Relaxed structures: Ge2STe

Biaxial strain was applied to Ge2STe in the (0001) plane. Positive strain is tensile. Indices refer to the conventional cell of the ordered crystal (R3m). On the cubic axes of the simpler crystal in which S and Te aren't told apart, (0001) is of the type {111}. The atoms and the rest of the lattice relaxed, so that the only stress is the imposed one.

Ge2STe (R3m), relaxed in optB86b-vdW (VASP):
{"group": "R3m", "cell": {"a": 4.027, "c": 20.308}, "sites": [["Ge", "3a", 0, 0, 0.5071], ["Ge", "3a", 0, 0, 0.99], ["S", "3a", 0, 0, 0.2633], ["Te", "3a", 0, 0, 0.7606]]}

Ge2STe (R3m), relaxed in r2SCAN (VASP) (doubtful: it relaxed to a cell whose proportions differ from the given one's by over 8%):
{"group": "R3m", "cell": {"a": 3.979, "c": 21.394}, "sites": [["Ge", "3a", 0, 0, 0.0119], ["Ge", "3a", 0, 0, 0.4984], ["S", "3a", 0, 0, 0.7314], ["Te", "3a", 0, 0, 0.2373]]}

Ge2STe (R3m), relaxed in optB88-vdW (CP2K):
{"group": "R3m", "cell": {"a": 4.066, "c": 21.53}, "sites": [["Ge", "3a", 0, 0, 0.5039], ["Ge", "3a", 0, 0, 0.9873], ["S", "3a", 0, 0, 0.2663], ["Te", "3a", 0, 0, 0.7635]]}

Ge2STe (R3m), -1.5% biaxial strain in the (0001) plane, relaxed in PBEsol (GPAW):
{"group": "R3m", "cell": {"a": 3.91, "c": 20.017}, "sites": [["Ge", "3a", 0, 0, 0.0091], ["Ge", "3a", 0, 0, 0.4919], ["S", "3a", 0, 0, 0.7378], ["Te", "3a", 0, 0, 0.2402]]}

Ge2STe (R3m), -1.5% biaxial strain in the (0001) plane, relaxed in optB86b-vdW (VASP):
{"group": "R3m", "cell": {"a": 3.966, "c": 20.687}, "sites": [["Ge", "3a", 0, 0, 0.5064], ["Ge", "3a", 0, 0, 0.9899], ["S", "3a", 0, 0, 0.2638], ["Te", "3a", 0, 0, 0.7608]]}

Ge2STe (R3m), -1.5% biaxial strain in the (0001) plane, relaxed in optB88-vdW (CP2K):
{"group": "R3m", "cell": {"a": 4.005, "c": 21.999}, "sites": [["Ge", "3a", 0, 0, 0.0128], ["Ge", "3a", 0, 0, 0.4967], ["S", "3a", 0, 0, 0.7334], ["Te", "3a", 0, 0, 0.2361]]}

Ge2STe (R3m), -0.75% biaxial strain in the (0001) plane, relaxed in PBEsol (GPAW):
{"group": "R3m", "cell": {"a": 3.94, "c": 19.855}, "sites": [["Ge", "3a", 0, 0, 0.5084], ["Ge", "3a", 0, 0, 0.9909], ["S", "3a", 0, 0, 0.262], ["Te", "3a", 0, 0, 0.7596]]}

Ge2STe (R3m), -0.75% biaxial strain in the (0001) plane, relaxed in optB86b-vdW (VASP):
{"group": "R3m", "cell": {"a": 3.997, "c": 20.498}, "sites": [["Ge", "3a", 0, 0, 0.01], ["Ge", "3a", 0, 0, 0.4932], ["S", "3a", 0, 0, 0.7364], ["Te", "3a", 0, 0, 0.2393]]}

Ge2STe (R3m), -0.75% biaxial strain in the (0001) plane, relaxed in optB88-vdW (CP2K):
{"group": "R3m", "cell": {"a": 4.036, "c": 21.756}, "sites": [["Ge", "3a", 0, 0, 0.5036], ["Ge", "3a", 0, 0, 0.9873], ["S", "3a", 0, 0, 0.2664], ["Te", "3a", 0, 0, 0.7637]]}

Ge2STe (R3m), +0.75% biaxial strain in the (0001) plane, relaxed in PBEsol (GPAW):
{"group": "R3m", "cell": {"a": 4.0, "c": 19.546}, "sites": [["Ge", "3a", 0, 0, 0.509], ["Ge", "3a", 0, 0, 0.991], ["S", "3a", 0, 0, 0.2616], ["Te", "3a", 0, 0, 0.7594]]}

Ge2STe (R3m), +0.75% biaxial strain in the (0001) plane, relaxed in optB86b-vdW (VASP):
{"group": "R3m", "cell": {"a": 4.057, "c": 20.142}, "sites": [["Ge", "3a", 0, 0, 0.0099], ["Ge", "3a", 0, 0, 0.4927], ["S", "3a", 0, 0, 0.7368], ["Te", "3a", 0, 0, 0.2396]]}

Ge2STe (R3m), +0.75% biaxial strain in the (0001) plane, relaxed in optB88-vdW (CP2K):
{"group": "R3m", "cell": {"a": 4.097, "c": 21.323}, "sites": [["Ge", "3a", 0, 0, 0.0127], ["Ge", "3a", 0, 0, 0.4959], ["S", "3a", 0, 0, 0.7339], ["Te", "3a", 0, 0, 0.2366]]}

Ge2STe (R3m), +1.5% biaxial strain in the (0001) plane, relaxed in PBEsol (GPAW):
{"group": "R3m", "cell": {"a": 4.029, "c": 19.394}, "sites": [["Ge", "3a", 0, 0, 0.5093], ["Ge", "3a", 0, 0, 0.991], ["S", "3a", 0, 0, 0.2614], ["Te", "3a", 0, 0, 0.7593]]}

Ge2STe (R3m), +1.5% biaxial strain in the (0001) plane, relaxed in optB86b-vdW (VASP):
{"group": "R3m", "cell": {"a": 4.087, "c": 19.974}, "sites": [["Ge", "3a", 0, 0, 0.5076], ["Ge", "3a", 0, 0, 0.9901], ["S", "3a", 0, 0, 0.2629], ["Te", "3a", 0, 0, 0.7603]]}

Ge2STe (R3m), +1.5% biaxial strain in the (0001) plane, relaxed in r2SCAN (VASP):
{"group": "R3m", "cell": {"a": 4.039, "c": 20.885}, "sites": [["Ge", "3a", 0, 0, 0.5027], ["Ge", "3a", 0, 0, 0.9878], ["S", "3a", 0, 0, 0.2677], ["Te", "3a", 0, 0, 0.7628]]}

Ge2STe (R3m), +1.5% biaxial strain in the (0001) plane, relaxed in optB88-vdW (CP2K):
{"group": "R3m", "cell": {"a": 4.127, "c": 21.124}, "sites": [["Ge", "3a", 0, 0, 0.0127], ["Ge", "3a", 0, 0, 0.4956], ["S", "3a", 0, 0, 0.734], ["Te", "3a", 0, 0, 0.2367]]}

Ge2STe (R3m), +1.5% biaxial strain in the (0001) plane, other dimensions held, relaxed in PBEsol (GPAW):
{"group": "R3m", "cell": {"a": 4.029, "c": 19.7}, "sites": [["Ge", "3a", 0, 0, 0.5081], ["Ge", "3a", 0, 0, 0.9903], ["S", "3a", 0, 0, 0.2625], ["Te", "3a", 0, 0, 0.76]]}

Ge2STe (R3m), +1.5% biaxial strain in the (0001) plane, other dimensions held, relaxed in optB86b-vdW (VASP):
{"group": "R3m", "cell": {"a": 4.087, "c": 20.319}, "sites": [["Ge", "3a", 0, 0, 0.5066], ["Ge", "3a", 0, 0, 0.9895], ["S", "3a", 0, 0, 0.264], ["Te", "3a", 0, 0, 0.761]]}

Ge2STe (R3m), +1.5% biaxial strain in the (0001) plane, other dimensions held, relaxed in optB88-vdW (CP2K):
{"group": "R3m", "cell": {"a": 4.127, "c": 21.539}, "sites": [["Ge", "3a", 0, 0, 0.0132], ["Ge", "3a", 0, 0, 0.4965], ["S", "3a", 0, 0, 0.7333], ["Te", "3a", 0, 0, 0.236]]}
